Crystal record: TiCo2Zn3 (Cmmm)

This crystal was modelled from MnCo2Zn3 (Cmmm) by replacing Mn by Ti.

How was it computed?
Structure relaxed by PBEsol in the program VASP. Also run on that structure: r2SCAN (VASP). Relaxed separately: the machine-learned potential PET-OMat-S.

Computing times, on virtual CPUs of a shared Intel Xeon server
Method | k-points | One run
PBEsol (VASP) | 10×10×10 | not given
r2SCAN (VASP) | 10×10×10 | not given
PET-OMat-S | n/a | under 1 s on 1 CPU
PBEsol+DMFT (w2dynamics) | 10×8×10 | 9.2 min on 8 CPUs
One run is the wall time to compute the 6-atom cell from scratch, at fixed geometry with those k-points, plus any analysis of its bands, orbitals and charges, which differs between methods. DMFT's k-points and times are for primitive cells, which can have fewer atoms, and one run covers its bands and all the iterations of its loop.

The cell's proportions changed by 31% as it relaxed. The density of states is a broadened average over interpolated bands, and can be 20% or more from the value at the Fermi level itself. Bulk TiCo2Zn3 was computed with parallel spins. At its relaxed geometry under PBEsol, the lower of two antiparallel starts ends within 15 meV per magnetic atom, so the true order is left open.

Where are the atoms?
{"space_group": "Cmmm (No. 65)", "abc_angstrom": [3.983, 9.221, 4.091], "angles": [90, 90, 90], "sites": [["Ti", "2a", 0, 0, 0], ["Co", "4i", 0, 0.3386, 0], ["Zn", "2c", 0, 0.5, 0.5], ["Zn", "4j", 0, 0.1776, 0.5]]}

What is known of its stability?
At 0 K, PET-OMat-S finds no imaginary vibration in a supercell of 48 atoms.

What does the calculation predict?
Property | PBEsol | PET-OMat-S | r2SCAN
Formation energy (eV/atom) | −0.103 | −0.093 | n/a
Spin moment per atom (μB) | 0.20 | n/a | 0.40
Volume per atom (Å³) | 12.52 | 13.19 | n/a
Bulk modulus (GPa) | n/a | 123 | n/a
Density of states at E_F (states/eV per atom) | 0.80 | n/a | 0.68

It has no band gap in PBEsol, and the states at the Fermi level are mainly Co d. Dynamical mean-field theory (PBEsol+DMFT in w2dynamics; U = 7.3 eV and J = 0.88 eV on Co d; U = 3.7 eV and J = 0.57 eV on Ti d) describes the paramagnet at 600 K. Such results depend on U and J. The paramagnet is a Fermi liquid. It has a mass enhancement of 1.7 and no large unscreened d moment.